SrPbV2O8 (P-3)

SrPbV2O8 was built from SrGeV2O8 (P-3) by replacing Ge by Pb.

Structure relaxed by r2SCAN in the program VASP. Also run on that structure: the hybrid HSE06 (VASP). Relaxed separately: PBEsol (VASP) and the machine-learned potential PET-MAD-S 1.6+D3(BJ).

Computing times, on virtual CPUs of a shared AMD EPYC server
Method | k-points | One run
r2SCAN (VASP) | 6×6×4 | not given
r2SCAN (GPAW) | 6×6×4 | 7 min on 8 CPUs
PBEsol (VASP) | 6×6×4 | not given
MVS (VASP) | 6×6×4 | not given
HSEsol (VASP) | 3×3×2 | not given
HSE06 (VASP) | 3×3×2 | not given
HSE06+BSE (VASP) | 5×5×4 | not given
PET-MAD-S 1.6+D3(BJ) | n/a | under 1 s on 1 CPU
PBEsol+DMFT (w2dynamics) | 8×8×6 | not given
One run is the wall time to compute the 12-atom cell from scratch, at fixed geometry with those k-points, plus any analysis of its bands, orbitals and charges, which differs between methods. The time of a method with +BSE in its name includes its semilocal bands and screening, but not the run whose gap it borrows. DMFT's k-points and times are for primitive cells, which can have fewer atoms, and one run covers its bands and all the iterations of its loop.

A machine-learned potential finds that this structure, once disturbed, distorts and gains at least 6 meV per atom. Spin-orbit coupling is left out of the properties listed below, though the crystal holds Pb.

Trigonal, P-3 (No. 147), with a = 5.514 Å, c = 7.134 Å
O 2d (1/3, 2/3, 0.003), 6g (0.0950, 0.3267, 0.301)
V 2d (1/3, 2/3, 0.233)
Pb 1b (0, 0, 1/2)
Sr 1a (0, 0, 0)

Property | Method and value
Band gap (eV) | r2SCAN gives 2.81, HSE06 gives 3.87, PBEsol gives 2.24
Formation energy (eV/atom) | r2SCAN gives −2.342, PBEsol gives −2.192
Volume per atom (Å³) | r2SCAN gives 15.65, PBEsol gives 16.04, PET-MAD-S 1.6+D3(BJ) gives 15.06
Bulk modulus (GPa) | PET-MAD-S 1.6+D3(BJ) gives 29

In r2SCAN the gap is indirect; the valence edge is mainly O p; the conduction edge is mainly V d, O p and Pb s. mBJ in the program VASP has no result, as it failed a test of convergence. Dynamical mean-field theory (PBEsol+DMFT in w2dynamics; U = 5.8 eV and J = 0.64 eV on V d; a static U of 8 eV on O p) describes the paramagnet at 600 K. Such results depend on U and J, and a gap is typically 0.6 eV off. The paramagnet is an insulator, whose states are 3% V d just below the gap and 44% just above. It has a gap of about 3.6 eV and no large unscreened d moment. Excitons were added by the Bethe-Salpeter equation (HSE06+BSE, in VASP), on r2SCAN bands moved rigidly to the gap of HSE06. In tests, such excitons' binding energies lay 10 to 90% above those of published calculations. The ions are held still. In a polar crystal their screening weakens the real binding, at times severalfold if it is well under 1 eV. The equation's k-mesh and limited bands can put its refractive index 5% off, or 10% near the absorption edge. HSE06's gap is often 1 to 3 eV too narrow in a wide-gap crystal, and about 1 eV in a thin film, which puts the excitons too low by as much, and an index up to 15% too high. In HSE06+BSE, the lowest direct exciton's binding energy is 1.08 eV, the lowest bright exciton's energy is 2.96 eV and the mean refractive index at 589 nm is 2.16. The binding energy counts from the smallest direct gap, and that exciton is dark or weak.

At 0 K, PET-MAD-S 1.6+D3(BJ) finds it unstable, with imaginary vibration at the zone centre (down to 48i cm⁻¹).